AgAsO3 (R-3c)

This crystal was built from LiNO3 (R-3c) by replacing N by As, then replacing Li by Ag.

VASP relaxed the cell in PBEsol, with PBE PAW potentials (O, As, Ag), a 520 eV cutoff, Gaussian smearing of 0.02 eV. That geometry also served for the hybrid PBE0 (VASP) and mBJ (VASP). A copy was also relaxed with the machine-learned potential MACE-MPA-0+D3(BJ).

Computing times, on virtual CPUs of a shared server
Method | k-points | One run
PBEsol (VASP) | 6×6×6 | 3.5 min on 1 CPU
mBJ (VASP) | 6×6×6 | 4.7 min on 2 CPUs
PBE0 (VASP) | 4×4×4 | 8.1 min on 16 CPUs
MACE-MPA-0+D3(BJ) | n/a | under 1 s on 1 CPU
One run is the wall time to compute the 10-atom cell from scratch, at fixed geometry with those k-points, plus any analysis of its bands, orbitals and charges, which differs between methods.

{"space_group": "R-3c (No. 167, hexagonal axes)", "abc_angstrom": [5.658, 5.658, 15.605], "angles": [90, 90, 120], "sites": [["Ag", "6b", 0, 0, 0], ["As", "6a", 0, 0, 0.25], ["O", "18e", 0, 0.7028, 0.25]]}

Ag has 6 O at 2.38 Å; As has 3 O at 1.68 Å.

Property | Method and value
Band gap (eV) | PBEsol gives 0.00, PBE0 gives 1.57, mBJ gives 0.65
Formation energy (eV/atom) | PBEsol gives −0.631, MACE-MPA-0+D3(BJ) gives −0.765
Volume per atom (Å³) | PBEsol gives 14.42, MACE-MPA-0+D3(BJ) gives 15.14
Bulk modulus (GPa) | PBEsol gives 48, MACE-MPA-0+D3(BJ) gives 44
Harmonic-mean electron mass (m_e) | mBJ gives 0.552
Harmonic-mean hole mass (m_e) | mBJ gives 2.17
Shear modulus (GPa) | PBEsol gives 8, MACE-MPA-0+D3(BJ) gives 8
Debye temperature from elasticity (K) | PBEsol gives 172, MACE-MPA-0+D3(BJ) gives 174

It has no band gap in PBEsol. In Quantum ESPRESSO, PBEsol gives a formation energy of −0.568 eV/atom.

At 0 K, PBEsol finds it unstable, with imaginary vibration at the zone centre (down to 105i cm⁻¹).